Relaxed structures: Y2CoAl8

Hydrostatic pressure was applied to Y2CoAl8. The atoms and the lattice relaxed at each pressure.

Y2CoAl8 (P4/mmm), relaxed in rSCAN (VASP):
{"group": "P4/mmm", "cell": {"a": 4.192, "c": 11.118}, "sites": [["Al", "2e", 0, 0.5, 0.5], ["Al", "2h", 0.5, 0.5, 0.3052], ["Al", "4i", 0, 0.5, 0.1148], ["Co", "1a", 0, 0, 0], ["Y", "2g", 0, 0, 0.3064]]}

Y2CoAl8 (P4/mmm), at 5 GPa, relaxed in PBE (our DFT code):
{"group": "P4/mmm", "cell": {"a": 4.144, "c": 10.983}, "sites": [["Al", "2e", 0, 0.5, 0.5], ["Al", "2h", 0.5, 0.5, 0.3065], ["Al", "4i", 0, 0.5, 0.1164], ["Co", "1a", 0, 0, 0], ["Y", "2g", 0, 0, 0.3074]]}

Y2CoAl8 (P4/mmm), at 5 GPa, relaxed in rSCAN (VASP):
{"group": "P4/mmm", "cell": {"a": 4.124, "c": 10.937}, "sites": [["Al", "2e", 0, 0.5, 0.5], ["Al", "2h", 0.5, 0.5, 0.3062], ["Al", "4i", 0, 0.5, 0.1156], ["Co", "1a", 0, 0, 0], ["Y", "2g", 0, 0, 0.3069]]}

Y2CoAl8 (P4/mmm), at 10 GPa, relaxed in PBE (our DFT code):
{"group": "P4/mmm", "cell": {"a": 4.084, "c": 10.826}, "sites": [["Al", "2e", 0, 0.5, 0.5], ["Al", "2h", 0.5, 0.5, 0.3072], ["Al", "4i", 0, 0.5, 0.1172], ["Co", "1a", 0, 0, 0], ["Y", "2g", 0, 0, 0.3078]]}

Y2CoAl8 (P4/mmm), at 10 GPa, relaxed in rSCAN (VASP):
{"group": "P4/mmm", "cell": {"a": 4.068, "c": 10.787}, "sites": [["Al", "2e", 0, 0.5, 0.5], ["Al", "2h", 0.5, 0.5, 0.3068], ["Al", "4i", 0, 0.5, 0.1163], ["Co", "1a", 0, 0, 0], ["Y", "2g", 0, 0, 0.3073]]}

Y2CoAl8 (P4/mmm), at 15 GPa, relaxed in PBE (our DFT code):
{"group": "P4/mmm", "cell": {"a": 4.034, "c": 10.694}, "sites": [["Al", "2e", 0, 0.5, 0.5], ["Al", "2h", 0.5, 0.5, 0.3077], ["Al", "4i", 0, 0.5, 0.1178], ["Co", "1a", 0, 0, 0], ["Y", "2g", 0, 0, 0.3081]]}

Y2CoAl8 (P4/mmm), at 15 GPa, relaxed in rSCAN (VASP):
{"group": "P4/mmm", "cell": {"a": 4.019, "c": 10.659}, "sites": [["Al", "2e", 0, 0.5, 0.5], ["Al", "2h", 0.5, 0.5, 0.3074], ["Al", "4i", 0, 0.5, 0.1169], ["Co", "1a", 0, 0, 0], ["Y", "2g", 0, 0, 0.3077]]}
